SnHfSi2O8 (Imm2)

This crystal was built from GeSi3O8 (Immm; itself made from SiO2 by substitution) by replacing Ge by Sn, then replacing 33.3% of the Si by Hf in an ordered pattern.

The geometry is from PBE (our DFT code, 420 eV cutoff) under symmetry constraints. Single-point runs followed with the hybrid HSE06@PBE (GPAW). Values from the machine-learned potential SevenNet-l3i5 follow a separate relaxation.

Computing times, on virtual CPUs of a shared Intel Xeon (Granite Rapids) server
Method | k-points | One run
PBE (our DFT code) | 6×6×6 | 1.8 min on 1 CPU
r2SCAN (our DFT code) | 6×6×6 | 40 s on 1 CPU
HSE06@PBE (GPAW) | 4×4×4 | not given
SevenNet-l3i5 | n/a | under 1 s on 1 CPU
One run is the wall time to compute the 12-atom cell from scratch, at fixed geometry with those k-points, plus any analysis of its bands, orbitals and charges, which differs between methods.

A machine-learned potential finds that this structure, once disturbed, distorts and gains at least 18 meV per atom.

Property | Method and value
Band gap (eV) | PBE gives 2.67, HSE06@PBE gives 4.48
Formation energy (eV/atom) | PBE gives −2.406, SevenNet-l3i5 gives −2.453
Volume per atom (Å³) | PBE gives 10.42, SevenNet-l3i5 gives 10.36
Harmonic-mean electron mass (m_e) | PBE gives 0.325
Harmonic-mean hole mass (m_e) | PBE gives 1.67

In PBE the gap is direct; the valence edge is mainly O p; the conduction edge is mainly Sn s and O s.

At 0 K, PBE finds it unstable, with imaginary vibration at the zone centre (down to 194i cm⁻¹).

The crystal is orthorhombic (Imm2). Its primitive cell in POSCAR format:
SnHfSi2O8
1.0
2.99 3.215 3.2511
-2.99 3.215 -3.2511
-2.99 -3.215 3.2511
O Hf Si Sn
8 1 2 1
Direct
0.6854 0.6541 0.9687
0.1876 0.7153 0.9029
0.3146 0.2832 0.9687
0.8124 0.7153 0.5277
0.6913 0.2242 0.5329
0.1891 0.2778 0.4669
0.3087 0.8416 0.5329
0.8109 0.2778 0.0887
0.5 0.7543 0.2543
0.5 0.2549 0.7549
0 0.505 0.505
0 0.9965 0.9965